BaCaSn2O6 (P4/mmm)

BaCaSn2O6 was modelled from SrCaTi2O6 (P4/mmm; itself made from SrTiO3 by substitution) by replacing Ti by Hf, then replacing Sr by Ba, then replacing Hf by Sn.

How was it computed?
PBE: plane-wave DFT, gave the structure
HSE06: hybrid DFT, at the PBE geometry
CHGNet 0.3.0: machine-learned potential, relaxed for itself
r2SCAN: meta-GGA DFT, relaxed for itself

Computing times, on virtual CPUs of a shared Intel Xeon (Granite Rapids) server
Method | k-points | One run
PBE | 6×6×8 | 26 s on 1 CPU
r2SCAN | 6×6×8 | 45 s on 1 CPU
HSE06 | 3×3×5 | 2.7 min on 1 CPU
CHGNet 0.3.0 | n/a | under 1 s on 1 CPU
One run is the wall time to compute the 10-atom cell from scratch, at fixed geometry with those k-points, plus any analysis of its bands, orbitals and charges, which differs between methods.

A machine-learned potential finds that this structure, once disturbed, distorts and gains at least 49 meV per atom.

What does the calculation predict?
Band gap (eV): PBE gives 0.94, HSE06 gives 2.57, r2SCAN gives 2.07
Formation energy (eV/atom): PBE gives −2.101, r2SCAN gives −2.391
Volume per atom (Å³): PBE gives 13.97, CHGNet 0.3.0 gives 14.09, r2SCAN gives 13.51
Harmonic-mean electron mass (m_e): PBE gives 0.173, r2SCAN gives 0.221
Highest TO phonon at Γ (cm⁻¹): PBE gives 741, CHGNet 0.3.0 gives 721

In PBE the gap is indirect; the valence edge is mainly O p; the conduction edge is mainly Sn s and O s.

What is known of its stability?
At 0 K, PBE finds it unstable, with imaginary vibration at the zone centre (down to 152i cm⁻¹).

Where are the atoms?
data_BaCaSn2O6
_symmetry_space_group_name_H-M 'P4/mmm'
_symmetry_Int_Tables_number 123
_cell_length_a 5.829
_cell_length_b 5.829
_cell_length_c 4.11
_cell_angle_alpha 90
_cell_angle_beta 90
_cell_angle_gamma 90
loop_
_atom_site_label
_atom_site_fract_x
_atom_site_fract_y
_atom_site_fract_z
O1 0.2428 0.2428 0.5
O2 0 0.5 0
Ca1 0 0 0
Sn1 0 0.5 0.5
Ba1 0.5 0.5 0

Sn has 6 O at 2.05 to 2.06 Å.